Relaxed structures: Zr4Zn2S

Films of Zr4Zn2S with (100) faces were cut to different thicknesses. Each has the bulk's composition, and bare surfaces. Indices refer to the conventional cell of the ordered crystal (C2/m). The in-plane lattice was held at the bulk's, and all atoms relaxed.

Zr4Zn2S (C2/m), relaxed in PBEsol:
{"group": "C2/m", "cell": {"a": 10.64, "b": 3.769, "c": 7.859, "beta": 123.43}, "sites": [["S", "2a", 0, 0, 0], ["Zn", "4i", 0.1268, 0.5, 0.6579], ["Zr", "4i", 0.0898, 0, 0.3674], ["Zr", "4i", 0.1779, 0.5, 0.0831]]}

The (100) surface of Zr4Zn2S (C2/m), 4.4 Å film, relaxed in r2SCAN:
7
Lattice="7.9427 0 0 0 3.765 0 0 0 16.1589" pbc="T T F"
Zr 2.489 0 6.645
Zn 7.537 0 6.828
Zr 5.385 1.883 7.526
S 2.961 1.883 8.079
Zr 0.537 1.883 8.633
Zn 6.328 0 9.33
Zr 3.434 0 9.514

The (100) surface of Zr4Zn2S (C2/m), 4.4 Å film, relaxed in PBEsol:
7
Lattice="7.8593 0 0 0 3.7693 0 0 0 16.1589" pbc="T T F"
Zr 2.468 0 6.661
Zn 7.454 0 6.832
Zr 5.333 1.885 7.54
S 2.93 1.885 8.079
Zr 0.527 1.885 8.619
Zn 6.266 0 9.327
Zr 3.392 0 9.498

The (100) surface of Zr4Zn2S (C2/m), 8.9 Å film, relaxed in r2SCAN:
14
Lattice="7.9427 0 0 0 3.765 0 0 0 20.5988" pbc="T T F"
Zr 2.379 0 6.461
Zn 7.54 0 6.95
Zr 5.336 1.883 7.483
S 2.847 1.883 7.91
Zr 0.515 1.883 8.924
Zn 6.37 0 9.28
Zr 3.372 0 9.505
Zr 5.511 1.883 11.094
Zn 2.513 1.883 11.318
Zr 0.426 0 11.675
S 6.036 0 12.689
Zr 3.547 0 13.116
Zn 1.343 1.883 13.648
Zr 6.505 1.883 14.138

The (100) surface of Zr4Zn2S (C2/m), 8.9 Å film, relaxed in PBEsol:
14
Lattice="7.8593 0 0 0 3.7693 0 0 0 20.5988" pbc="T T F"
Zr 2.399 0 6.541
Zn 7.486 0 6.995
Zr 5.291 1.885 7.546
S 2.834 1.885 7.97
Zr 0.521 1.885 8.941
Zn 6.317 0 9.298
Zr 3.342 0 9.528
Zr 5.448 1.885 11.07
Zn 2.473 1.885 11.3
Zr 0.409 0 11.658
S 5.956 0 12.629
Zr 3.499 0 13.053
Zn 1.304 1.885 13.603
Zr 6.391 1.885 14.058

The (100) surface of Zr4Zn2S (C2/m), 13.3 Å film, relaxed in r2SCAN:
21
Lattice="7.9427 0 0 0 3.765 0 0 0 25.0386" pbc="T T F"
Zr 2.366 0 6.423
Zn 7.512 0 6.871
Zr 5.261 1.883 7.366
S 2.782 1.883 7.899
Zr 0.459 1.883 8.929
Zn 6.31 0 9.128
Zr 3.288 0 9.51
Zr 5.509 1.883 10.913
Zn 2.477 1.883 11.372
Zr 0.371 0 11.711
S 5.922 0 12.519
Zr 3.53 0 13.327
Zn 1.424 1.883 13.667
Zr 6.336 1.883 14.126
Zr 0.614 0 15.528
Zn 5.534 0 15.911
Zr 3.443 1.883 16.109
S 1.12 1.883 17.14
Zr 6.584 1.883 17.672
Zn 4.332 0 18.168
Zr 1.536 0 18.616

The (100) surface of Zr4Zn2S (C2/m), 13.3 Å film, relaxed in PBEsol:
21
Lattice="7.8593 0 0 0 3.7693 0 0 0 25.0386" pbc="T T F"
Zr 2.469 0 6.565
Zn 7.529 0 6.967
Zr 5.274 1.885 7.495
S 2.841 1.885 8.021
Zr 0.528 1.885 8.972
Zn 6.33 0 9.215
Zr 3.308 0 9.599
Zr 5.469 1.885 10.949
Zn 2.445 1.885 11.385
Zr 0.367 0 11.731
S 5.86 0 12.519
Zr 3.494 0 13.308
Zn 1.416 1.885 13.653
Zr 6.251 1.885 14.089
Zr 0.553 0 15.44
Zn 5.39 0 15.823
Zr 3.333 1.885 16.067
S 1.02 1.885 17.018
Zr 6.446 1.885 17.544
Zn 4.192 0 18.071
Zr 1.392 0 18.473
